Crystal record: Hg2SSe (R-3m)

This crystal was derived from Pb2SSe (R-3m; itself made from PbS by substitution) by replacing Pb by Hg.

Method
We optimised the atoms and lattice with plane-wave PBE in VASP, keeping the symmetry. We then ran MS2 (GPAW) on the result. For comparison we relaxed it with the machine-learned potential PET-MAD-S 1.6.

Computing times, on virtual CPUs of a shared server
Method | k-points | One run
PBE (VASP) | 11×11×11 | not given
MS2 (GPAW) | 11×11×11 | 9.3 min on 6 CPUs
PET-MAD-S 1.6 | n/a | under 1 s on 1 CPU
One run is the wall time to compute the 4-atom cell from scratch, at fixed geometry with those k-points, plus any analysis of its bands, orbitals and charges, which differs between methods.

A machine-learned potential finds that this structure, once disturbed, distorts and gains at least 147 meV per atom. The density of states is a broadened average over interpolated bands, and can be 20% or more from the value at the Fermi level itself. The formation energy's elemental references include the S8 molecule.

Structure
The crystal is trigonal (R-3m). Its primitive cell in extended XYZ format, in Å:
4
Lattice="-4.0184 0 0 2.0092 -3.48 0 2.0092 1.16 6.5938" pbc="T T T"
S 0 0 0
Se 2.009 -1.16 3.297
Hg 0 -2.32 1.586
Hg 0 0 5.008

Stability
At 0 K, local-orbital LDA in the program SIESTA finds it unstable, with imaginary vibration at the zone centre (down to 46i cm⁻¹).

Properties
Property | Method and value
Formation energy (eV/atom) | PBE gives 0.012, PET-MAD-S 1.6 gives −0.091
Volume per atom (Å³) | PBE gives 23.05, PET-MAD-S 1.6 gives 22.53
Bulk modulus (GPa) | PET-MAD-S 1.6 gives 65
Density of states at E_F (states/eV per atom) | PBE gives 0.51, MS2 gives 0.44
Shear modulus (GPa) | PET-MAD-S 1.6 gives 15

It has no band gap in PBE, and the states at the Fermi level are mainly Se p and S p. In GPAW, PBE gives a formation energy of −0.045 eV/atom. Local-orbital LDA in the program SIESTA disagrees on the formation energy, giving −0.303 eV/atom.

Experiment
A sample of this composition has been made, with a cell that fits F-43m (Voronin et al., 2001).